Relaxed structures: Al

Shear strain was applied to pure Al between [001] and [110]. The strain is the decrease of the right angle between them, in hundredths of a radian. Only the atoms relaxed in the strained cells.

Al (Fm-3m), relaxed in r2SCAN (our DFT code):
{"group": "Fm-3m", "cell": {"a": 3.994}, "sites": [["Al", "4a", 0, 0, 0]]}

Al (Fm-3m), relaxed in PBEsol+D3(BJ) (GPAW):
{"group": "Fm-3m", "cell": {"a": 3.968}, "sites": [["Al", "4a", 0, 0, 0]]}

Al (Fm-3m), relaxed in r2SCAN+D4 (our DFT code):
{"group": "Fm-3m", "cell": {"a": 3.978}, "sites": [["Al", "4a", 0, 0, 0]]}

Al (Fm-3m), relaxed in LDA (CP2K):
{"group": "Fm-3m", "cell": {"a": 3.969}, "sites": [["Al", "4a", 0, 0, 0]]}

Al (Fm-3m), +1.12% shear strain between [001] and [110], relaxed in r2SCAN (our DFT code):
{"group": "C2/m", "cell": {"a": 4.866, "b": 2.824, "c": 2.824, "beta": 124.84}, "sites": [["Al", "2a", 0, 0, 0]]}

Al (Fm-3m), +1.12% shear strain between [001] and [110], relaxed in PBEsol (ABINIT):
{"group": "C2/m", "cell": {"a": 4.889, "b": 2.837, "c": 2.837, "beta": 124.84}, "sites": [["Al", "2a", 0, 0, 0]]}

Al (Fm-3m), +1.12% shear strain between [001] and [110], relaxed in PBEsol+D3(BJ) (GPAW):
{"group": "C2/m", "cell": {"a": 4.834, "b": 2.806, "c": 2.806, "beta": 124.84}, "sites": [["Al", "2a", 0, 0, 0]]}

Al (Fm-3m), +1.12% shear strain between [001] and [110], relaxed in r2SCAN+D4 (our DFT code):
{"group": "C2/m", "cell": {"a": 4.847, "b": 2.813, "c": 2.813, "beta": 124.84}, "sites": [["Al", "2a", 0, 0, 0]]}

Al (Fm-3m), +1.12% shear strain between [001] and [110], relaxed in LDA (CP2K):
{"group": "C2/m", "cell": {"a": 4.835, "b": 2.806, "c": 2.806, "beta": 124.84}, "sites": [["Al", "2a", 0, 0, 0]]}

Al (Fm-3m), +2.25% shear strain between [001] and [110], relaxed in r2SCAN (our DFT code):
{"group": "C2/m", "cell": {"a": 4.84, "b": 2.824, "c": 2.825, "beta": 124.4}, "sites": [["Al", "2a", 0, 0, 0]]}

Al (Fm-3m), +2.25% shear strain between [001] and [110], relaxed in PBEsol (ABINIT):
{"group": "C2/m", "cell": {"a": 4.862, "b": 2.837, "c": 2.838, "beta": 124.4}, "sites": [["Al", "2a", 0, 0, 0]]}

Al (Fm-3m), +2.25% shear strain between [001] and [110], relaxed in PBEsol+D3(BJ) (GPAW):
{"group": "C2/m", "cell": {"a": 4.808, "b": 2.806, "c": 2.806, "beta": 124.4}, "sites": [["Al", "2a", 0, 0, 0]]}

Al (Fm-3m), +2.25% shear strain between [001] and [110], relaxed in r2SCAN+D4 (our DFT code):
{"group": "C2/m", "cell": {"a": 4.821, "b": 2.813, "c": 2.813, "beta": 124.4}, "sites": [["Al", "2a", 0, 0, 0]]}

Al (Fm-3m), +2.25% shear strain between [001] and [110], relaxed in LDA (CP2K):
{"group": "C2/m", "cell": {"a": 4.809, "b": 2.806, "c": 2.806, "beta": 124.4}, "sites": [["Al", "2a", 0, 0, 0]]}

Al (Fm-3m), +3.38% shear strain between [001] and [110], relaxed in r2SCAN (our DFT code):
{"group": "C2/m", "cell": {"a": 4.814, "b": 2.824, "c": 2.825, "beta": 123.97}, "sites": [["Al", "2a", 0, 0, 0]]}

Al (Fm-3m), +3.38% shear strain between [001] and [110], relaxed in PBEsol (ABINIT):
{"group": "C2/m", "cell": {"a": 4.836, "b": 2.837, "c": 2.838, "beta": 123.97}, "sites": [["Al", "2a", 0, 0, 0]]}

Al (Fm-3m), +3.38% shear strain between [001] and [110], relaxed in PBEsol+D3(BJ) (GPAW):
{"group": "C2/m", "cell": {"a": 4.783, "b": 2.806, "c": 2.806, "beta": 123.97}, "sites": [["Al", "2a", 0, 0, 0]]}

Al (Fm-3m), +3.38% shear strain between [001] and [110], relaxed in r2SCAN+D4 (our DFT code):
{"group": "C2/m", "cell": {"a": 4.795, "b": 2.813, "c": 2.813, "beta": 123.97}, "sites": [["Al", "2a", 0, 0, 0]]}

Al (Fm-3m), +3.38% shear strain between [001] and [110], relaxed in LDA (CP2K):
{"group": "C2/m", "cell": {"a": 4.783, "b": 2.806, "c": 2.807, "beta": 123.97}, "sites": [["Al", "2a", 0, 0, 0]]}
